Orthorhombic Li2Mn3VO8 from first principles

The starting structure is Materials Project mp-781772.

VASP relaxed the atoms and the lattice in PBE+U, with PBE PAW potentials (Li_sv, O, V_pv, Mn_pv), a 520 eV cutoff, Gaussian smearing of 0.05 eV, U = 3.25 eV on V d, U = 3.9 eV on Mn d and 5×5×3 k-points along the computed cell's own vectors. r2SCAN was run once at that geometry, with no U, from the same starting spins. The spins are collinear and spin–orbit coupling is left out, so no moment has an orbital part. An atom's moment is the part within a sphere round it, so the atoms' moments needn't add up to the cell's. In a test, such moments on V to Ni lay typically 0.2 to 0.4 μB from measured ordered moments. In a test, a search of spin orders like the one below ended with antiparallel spins for three in four known antiferromagnets, and with parallel ones for seven in eight ferromagnets.

Computing times, on virtual CPUs of a shared Intel Xeon server
Method | k-points | Work | Runs | Total CPU time
PBE+U (VASP) | 5×5×3 | 1 cell of 28 atoms, relaxed | 4 | 3.7 h
r2SCAN (VASP) | 5×5×3 | 1 cell of 28 atoms, fixed geometry | 1 | 1.8 h
A total includes any relaxation, mostly from another method's geometry, and further runs for band edges, spin states, other properties or references, whose cells and meshes can differ.

The PBE+U formation energy is against the pure elements, each relaxed by the same method but with no U on V or Mn. It includes the fitted corrections of Wang et al. (2021) that the Materials Project uses: −0.687 eV for each O, −1.700 eV for each V and −1.668 eV for each Mn. In a test on known compounds, such values lay typically 0.05 eV per atom from measured enthalpies, and over 0.18 in one case of ten. It doesn't show whether the crystal is stable against other compounds.

Property | Method and value
Net spin moment of the 28-atom cell | PBE+U gives 24.00 μB, r2SCAN gives 24.00 μB
Formation energy | PBE+U gives −2.180 eV/atom
Volume | PBE+U gives 10.32 Å³ per atom

In PBE+U the state given has parallel spins, and a gap at the computed k-points. Its spins started with sizes of 3 μB on V and 5 μB on Mn. The crystal was first relaxed from a start with parallel spins, and two other patterns of signs were then tried at that geometry. The first state is the one given. The nearest other had antiparallel spins that don't cancel, with a net moment of 8.00 μB for this cell, and lay 22 meV per atom of Mn or V above it. An order that wasn't tried may lie lower. The relaxation kept the symmetry of the atoms and their starting spins. Any distortions of under 0.02 Å were then averaged out.

The crystal is orthorhombic, Cmc21 (No. 36), with a = 6.024 Å, b = 9.972 Å, c = 9.623 Å. These and the sites are of the conventional cell, and the computed one has 28 atoms.

Element | Site | Position | Spin moment in PBE+U (μB) | Spin moment in r2SCAN (μB)
Li | 4a | 0, 0.1701, 0.8991 | 0.00 | 0.00
Li | 4a | 0, 0.4955, 0.4932 | 0.00 | 0.00
O | 8b | 0.2360, 0.4187, 0.1011 | −0.06 | −0.01
O | 4a | 0, 0.0177, 0.3659 | 0.00 | 0.03
O | 4a | 0, 0.1664, 0.1110 | −0.08 | −0.01
O | 4a | 0, 0.5027, 0.3065 | −0.06 | 0.00
O | 8b | 0.2175, 0.2429, 0.3332 | −0.09 | −0.03
O | 4a | 0, 0.6787, 0.0795 | −0.04 | −0.04
V | 4a | 0, 0.1633, 0.4868 | 1.24 | 1.28
Mn | 8b | 0.2450, 0.0828, 0.2136 | 3.85 | 3.70
Mn | 4a | 0, 0.3307, 0.2145 | 3.25 | 3.05